Relaxed structures: BaMnPtO6

One point defect at a time was put into BaMnPtO6: Pt-on-Mn antisite; Ba vacancy. The perfect cell has 54 atoms. Its lattice was held, and the atoms relaxed.

A neutral Pt-on-Mn antisite in BaMnPtO6 (P312), 54-atom cell, spin-polarized, relaxed in r2SCAN:
{"group": "R32", "cell": {"a": 8.868, "c": 34.27}, "sites": [["Ba", "18f", 0.0033, 0.6745, 0.4172], ["Mn", "3b", 0, 0, 0.5], ["Mn", "6c", 0, 0, 0.167], ["Mn", "6c", 0, 0, 0.3351], ["O", "18f", 0.0675, 0.1961, 0.6337], ["O", "18f", 0.0727, 0.1974, 0.4688], ["O", "18f", 0.0751, 0.199, 0.8019], ["O", "18f", 0.0765, 0.1985, 0.136], ["O", "18f", 0.0822, 0.1967, 0.3035], ["O", "18f", 0.0858, 0.2136, 0.9685], ["Pt", "3a", 0, 0, 0], ["Pt", "9d", 0, 0.3408, 0], ["Pt", "9e", 0, 0.3338, 0.5]]}

A neutral Pt-on-Mn antisite in BaMnPtO6 (P312), 54-atom cell, spin-polarized, relaxed in PBEsol:
{"group": "R32", "cell": {"a": 8.871, "c": 33.444}, "sites": [["Ba", "18f", 0.0032, 0.6742, 0.9174], ["Mn", "3a", 0, 0, 0], ["Mn", "6c", 0, 0, 0.1647], ["Mn", "6c", 0, 0, 0.333], ["O", "18f", 0.0641, 0.1928, 0.1331], ["O", "18f", 0.0712, 0.1944, 0.9685], ["O", "18f", 0.0733, 0.1958, 0.3015], ["O", "18f", 0.0748, 0.1955, 0.6356], ["O", "18f", 0.0797, 0.1932, 0.8033], ["O", "18f", 0.0872, 0.2135, 0.4679], ["Pt", "3b", 0, 0, 0.5], ["Pt", "9d", 0, 0.3338, 0], ["Pt", "9e", 0, 0.3404, 0.5]]}

A neutral Pt-on-Mn antisite in BaMnPtO6 (P312), 54-atom cell, spin-polarized, relaxed in r2SCAN+rVV10:
{"group": "R32", "cell": {"a": 8.845, "c": 33.985}, "sites": [["Ba", "18f", 0.0034, 0.6746, 0.9172], ["Mn", "3a", 0, 0, 0], ["Mn", "6c", 0, 0, 0.1647], ["Mn", "6c", 0, 0, 0.333], ["O", "18f", 0.0667, 0.196, 0.1333], ["O", "18f", 0.0726, 0.1972, 0.9685], ["O", "18f", 0.0749, 0.1988, 0.3016], ["O", "18f", 0.0764, 0.1984, 0.6357], ["O", "18f", 0.0826, 0.1964, 0.8033], ["O", "18f", 0.0861, 0.2138, 0.4682], ["Pt", "3b", 0, 0, 0.5], ["Pt", "9d", 0, 0.3338, 0], ["Pt", "9e", 0, 0.341, 0.5]]}

A neutral Ba vacancy in BaMnPtO6 (P312), 54-atom cell, spin-polarized, relaxed in r2SCAN:
{"group": "R32", "cell": {"a": 8.868, "c": 34.27}, "sites": [["Ba", "3b", 0, 0, 0.5], ["Ba", "6c", 0, 0, 0.1669], ["Ba", "6c", 0, 0, 0.3335], ["Mn", "18f", 0, 0.3324, 0.9165], ["O", "18f", 0.073, 0.532, 0.885], ["O", "18f", 0.075, 0.5315, 0.5517], ["O", "18f", 0.0751, 0.5318, 0.7201], ["O", "18f", 0.0754, 0.5319, 0.2185], ["O", "18f", 0.077, 0.5329, 0.0527], ["O", "18f", 0.0823, 0.5359, 0.3872], ["Pt", "18f", 0.0004, 0.6677, 0.0837]]}

A neutral Ba vacancy in BaMnPtO6 (P312), 54-atom cell, spin-polarized, relaxed in PBEsol:
{"group": "R32", "cell": {"a": 8.871, "c": 33.444}, "sites": [["Ba", "3b", 0, 0, 0.5], ["Ba", "6c", 0, 0, 0.1669], ["Ba", "6c", 0, 0, 0.3336], ["Mn", "18f", 0.0007, 0.3287, 0.0831], ["O", "18f", 0.0702, 0.5261, 0.8844], ["O", "18f", 0.0706, 0.526, 0.7201], ["O", "18f", 0.0722, 0.528, 0.5514], ["O", "18f", 0.0726, 0.5291, 0.218], ["O", "18f", 0.0741, 0.5278, 0.0523], ["O", "18f", 0.0797, 0.5332, 0.3867], ["Pt", "18f", 0, 0.6642, 0.9162]]}

A neutral Ba vacancy in BaMnPtO6 (P312), 54-atom cell, spin-polarized, relaxed in r2SCAN+rVV10:
{"group": "R32", "cell": {"a": 8.845, "c": 33.985}, "sites": [["Ba", "3b", 0, 0, 0.5], ["Ba", "6c", 0, 0, 0.1669], ["Ba", "6c", 0, 0, 0.3335], ["Mn", "18f", 0.0001, 0.3324, 0.9166], ["O", "18f", 0.0727, 0.5317, 0.8849], ["O", "18f", 0.0748, 0.5314, 0.5515], ["O", "18f", 0.0753, 0.5318, 0.2184], ["O", "18f", 0.076, 0.5321, 0.7197], ["O", "18f", 0.0767, 0.5327, 0.0523], ["O", "18f", 0.0822, 0.5358, 0.3868], ["Pt", "18f", 0.0004, 0.6678, 0.0835]]}
